Trigonal Be2Mg2SeTe3 from first principles

Be2Mg2SeTe3 was built from Cd2Hg2SeTe3 (R3m; itself made from Cd4SeTe3 by substitution) by replacing Hg by Mg, then replacing Cd by Be.

The geometry is from r2SCAN (our DFT code, 500 eV cutoff) under symmetry constraints. Values from the hybrid HSE06 (our DFT code) and PBEsol (our DFT code) follow a separate relaxation.

Computing times, on virtual CPUs of a shared AMD EPYC server
Method | k-points | One run
r2SCAN (our DFT code) | 8×8×8 | 1.9 min on 1 CPU
PBEsol (our DFT code) | 8×8×8 | 64 s on 1 CPU
MS1 (VASP) | 8×8×8 | not given
DD-RSH-CAM (VASP) | 4×4×4 | not given
HSE06 (our DFT code) | 4×4×4 | 52 s on 2 CPUs
One run is the wall time to compute the 8-atom cell from scratch, at fixed geometry with those k-points, plus any analysis of its bands, orbitals and charges, which differs between methods. One run of DD-RSH-CAM (VASP) leaves out the run for its permittivity. Semilocal runs correct the energies, forces and stresses of HSE06 (our DFT code) for a coarse k-mesh, and a single run's time leaves them out.

Spin-orbit coupling is left out of the properties listed below, though the crystal holds Te. The HSE06 k-mesh is coarse, which can put its gap about 0.05 eV off.

The crystal is trigonal (R3m). Its primitive cell in POSCAR format:
Be2Mg2SeTe3
1.0
2.0874 3.6156 0
-2.0874 3.6156 0
0 -2.4104 13.8981
Se Be Te Mg
1 2 3 2
Direct
0.9461 0.9461 0.8383
0.9995 0.9995 0.9984
0.7437 0.7437 0.2311
0.192 0.192 0.576
0.429 0.429 0.287
0.6851 0.6851 0.0554
0.2585 0.2585 0.7755
0.496 0.496 0.4881

Property | Method and value
Band gap (eV) | r2SCAN gives 2.44, HSE06 gives 2.73, PBEsol gives 1.80
Formation energy (eV/atom) | r2SCAN gives −0.813, HSE06 gives −0.809, PBEsol gives −0.636
Volume per atom (Å³) | r2SCAN gives 26.22, HSE06 gives 26.03, PBEsol gives 25.69
Mean static permittivity | r2SCAN gives 8.0, PBEsol gives 8.5
Bulk modulus (GPa) | HSE06 gives 49, PBEsol gives 48
Harmonic-mean electron mass (m_e) | r2SCAN gives 0.376, HSE06 gives 0.365, PBEsol gives 0.370

In r2SCAN the gap is indirect; the valence edge is mainly Te p.

At 0 K, r2SCAN finds no imaginary vibration at the zone centre.